Relaxed structures: SrYGa

One point defect at a time was put into SrYGa: Y vacancy; H interstitial. The perfect cell has 24 atoms. Its lattice was held, and the atoms relaxed.

A neutral Y vacancy in SrYGa (P4/nmm), 24-atom cell, relaxed in r2SCAN:
{"group": "I-4m2", "cell": {"a": 10.282, "c": 14.783}, "sites": [["Ga", "8i", 0, 0.2472, 0.6003], ["Ga", "8i", 0, 0.2577, 0.1051], ["Sr", "8i", 0, 0.2306, 0.8148], ["Sr", "8i", 0, 0.255, 0.319], ["Y", "2b", 0, 0, 0.5], ["Y", "4f", 0, 0.5, 0.5079], ["Y", "8g", 0.2445, 0.2445, 0]]}

A neutral Y vacancy in SrYGa (P4/nmm), 24-atom cell, relaxed in PBEsol:
{"group": "I-4m2", "cell": {"a": 9.953, "c": 14.99}, "sites": [["Ga", "8i", 0, 0.2486, 0.6041], ["Ga", "8i", 0, 0.2553, 0.1101], ["Sr", "8i", 0, 0.2348, 0.8161], ["Sr", "8i", 0, 0.2524, 0.32], ["Y", "2b", 0, 0, 0.5], ["Y", "4f", 0, 0.5, 0.5039], ["Y", "8g", 0.242, 0.242, 0]]}

A neutral H interstitial in SrYGa (P4/nmm), 24-atom cell, relaxed in r2SCAN (doubtful: the cells may differ in a second way, such as a distortion that only some of them made, so their differences needn't come from the stated change):
25
Lattice="0 10.282 0 -10.282 0 0 5.141 5.141 7.3914" pbc="T T T"
Y -2.591 2.64 0.19
Y -0.047 5.184 0.173
Y -7.754 7.759 0.173
Y -5.211 10.302 0.19
Ga 0.03 2.552 1.476
Ga -5.233 2.663 1.489
Ga -5.123 7.682 1.476
Ga -0.103 7.815 1.491
Sr -7.512 4.942 2.724
Sr -2.869 5.442 2.769
Sr -2.365 10.077 2.776
Sr -8.013 10.58 2.769
Sr 0.197 7.515 4.609
Sr -5.42 8.04 4.612
Sr -4.908 12.619 4.628
Sr -0.328 13.132 4.612
Ga -2.568 5.113 5.901
Ga 2.37 5.342 5.93
Ga 2.598 10.28 5.901
Ga -2.666 10.378 5.923
H 3.691 14.303 5.856
Y -5.191 5.173 7.214
Y -2.611 7.742 7.214
Y -0.031 10.323 7.214
Y 2.538 12.903 7.214

A neutral H interstitial in SrYGa (P4/nmm), 24-atom cell, relaxed in PBEsol:
25
Lattice="0 9.9527 0 -9.9527 0 0 4.9763 4.9763 7.4948" pbc="T T T"
Y -5.036 0.041 0.044
Y -2.529 2.547 0.044
Y -0.053 5.016 0.045
Y -7.504 7.518 0.045
Ga -0.033 2.522 1.575
Ga -5.055 2.566 1.575
Ga -5.01 7.498 1.575
Ga -0.056 7.52 1.599
Sr -7.459 4.971 2.713
Sr -2.598 5.085 2.753
Sr -2.457 9.921 2.757
Sr -7.574 10.062 2.753
Sr 0.01 7.455 4.732
Sr -5.085 7.589 4.718
Sr -4.917 12.381 4.707
Sr -0.124 12.549 4.718
Ga -2.521 5.003 5.888
Ga 2.333 5.132 5.894
Ga -2.544 10.009 5.907
Ga 2.461 9.986 5.888
H 3.668 13.749 6.176
Y 4.926 5.004 7.434
Y -2.542 7.502 7.435
Y -0.037 10.006 7.435
Y 2.46 12.491 7.434
